Relaxed structures: TiAl2N3

Films of TiAl2N3 with (010) faces were cut to different thicknesses. Each has the bulk's composition, and bare surfaces. The in-plane lattice was held at the bulk's, and all atoms relaxed.

TiAl2N3 (Pmmn), relaxed in PBEsol (GPAW):
{"group": "Pmmn", "origin": 2, "cell": {"a": 2.893, "b": 4.104, "c": 8.805}, "sites": [["Al", "2b", 0.25, 0.75, 0.2421], ["Al", "2b", 0.25, 0.75, 0.9176], ["N", "2a", 0.25, 0.25, 0.2408], ["N", "2a", 0.25, 0.25, 0.5968], ["N", "2a", 0.25, 0.25, 0.9188], ["Ti", "2b", 0.25, 0.75, 0.5789]]}

The (010) surface of TiAl2N3 (Pmmn), 4.1 Å film, relaxed in PBEsol (GPAW):
12
Lattice="8.8051 0 0 0 2.8927 0 0 0 15.048" pbc="T T F"
N 0.71 1.446 6.458
N 3.55 1.446 6.459
N 6.684 1.446 6.461
Al 2.136 0 6.578
Ti 5.102 0 6.561
Al 8.079 0 6.556
Al 0.726 1.446 8.492
Ti 3.704 1.446 8.487
Al 6.669 1.446 8.47
N 2.121 0 8.587
N 5.256 0 8.589
N 8.095 0 8.59

The (010) surface of TiAl2N3 (Pmmn), 6.1 Å film, relaxed in PBEsol (GPAW):
18
Lattice="8.8051 0 0 0 2.8927 0 0 0 17.0959" pbc="T T F"
N 3.556 1.446 6.395
N 0.706 1.446 6.485
N 6.672 1.446 6.483
Al 2.149 0 6.554
Ti 5.096 0 6.575
Al 8.082 0 6.557
N 2.126 0 8.548
N 5.24 0 8.548
N 8.079 0 8.548
Al 0.734 1.446 8.548
Ti 3.713 1.446 8.548
Al 6.678 1.446 8.548
Al 2.149 0 10.542
Ti 5.096 0 10.521
Al 8.082 0 10.539
N 0.706 1.446 10.611
N 6.672 1.446 10.613
N 3.556 1.446 10.701

The (010) surface of TiAl2N3 (Pmmn), 8.2 Å film, relaxed in PBEsol (GPAW):
24
Lattice="8.8051 0 0 0 2.8927 0 0 0 19.1439" pbc="T T F"
N 3.58 1.446 6.421
N 0.725 1.446 6.492
N 6.695 1.446 6.461
Al 2.17 0 6.574
Ti 5.128 0 6.561
Al 8.102 0 6.557
N 5.266 0 8.487
Al 0.737 1.446 8.543
Al 6.685 1.446 8.541
N 2.129 0 8.567
N 8.089 0 8.562
Ti 3.72 1.446 8.592
Al 2.12 0 10.602
Ti 5.085 0 10.552
Al 8.068 0 10.6
N 0.716 1.446 10.581
N 6.676 1.446 10.577
N 3.539 1.446 10.656
Al 0.703 1.446 12.586
Ti 3.677 1.446 12.583
Al 6.635 1.446 12.57
N 2.11 0 12.683
N 5.225 0 12.722
N 8.08 0 12.652
